HfTa2Nb2 (C2/m)

HfTa2Nb2 was derived from TiTa2Nb2 (C2/m) by replacing Ti by Hf.

How was it computed?
The geometry is from r2SCAN (our DFT code, 500 eV cutoff) under symmetry constraints. Values from the hybrid HSE06 (our DFT code), PBEsol (our DFT code) and the machine-learned potential PET-OMAD-S follow a separate relaxation.

Computing times, on virtual CPUs of a shared AMD EPYC server
Method | k-points | One run
r2SCAN (our DFT code) | 8×8×13 | 1.9 min on 1 CPU
PBEsol (our DFT code) | 8×8×13 | 53 s on 1 CPU
mBEEF (VASP) | 8×8×13 | not given
r2SCAN+SOC (our DFT code) | 8×8×13 | 2.1 min on 2 CPUs
HSE06 (our DFT code) | 7×7×11 | 59 s on 6 CPUs
PET-OMAD-S | n/a | under 1 s on 1 CPU
One run is the wall time to compute the 5-atom cell from scratch, at fixed geometry with those k-points, plus any analysis of its bands, orbitals and charges, which differs between methods.

HSE06 tends to make a metal's bands too wide and its moments too large, so a GGA is often nearer to measurement. The density of states is a broadened average over interpolated bands, and can be 20% or more from the value at the Fermi level itself.

Where are the atoms?
data_HfTa2Nb2
_symmetry_space_group_name_H-M 'C2/m'
_symmetry_Int_Tables_number 12
_cell_length_a 13.811
_cell_length_b 4.687
_cell_length_c 2.934
_cell_angle_alpha 90
_cell_angle_beta 98.04
_cell_angle_gamma 90
loop_
_atom_site_label
_atom_site_fract_x
_atom_site_fract_y
_atom_site_fract_z
Hf1 0 0 0
Nb1 0.3979 0 0.5664
Ta1 0.2041 0 0.7689

What does the calculation predict?
Property | r2SCAN | HSE06 | PBEsol | PET-OMAD-S
Formation energy (eV/atom) | 0.055 | 0.066 | 0.053 | 0.048
Volume per atom (Å³) | 18.80 | 18.82 | 18.28 | 18.25
Bulk modulus (GPa) | n/a | n/a | 170 | 144
Density of states at E_F (states/eV per atom) | 1.33 | 1.04 | 1.47 | n/a
Shear modulus (GPa) | n/a | n/a | 46 | 27
Debye temperature from elasticity (K) | n/a | n/a | 237 | 184
Highest phonon at Γ (cm⁻¹) | 162 | 168 | 159 | 161

It has no band gap in r2SCAN, and the states at the Fermi level are mainly Nb d and Ta d. It has none in HSE06 either.

What is known of its stability?
At 0 K, r2SCAN finds no imaginary vibration at the zone centre. In r2SCAN it is unstable against its elements.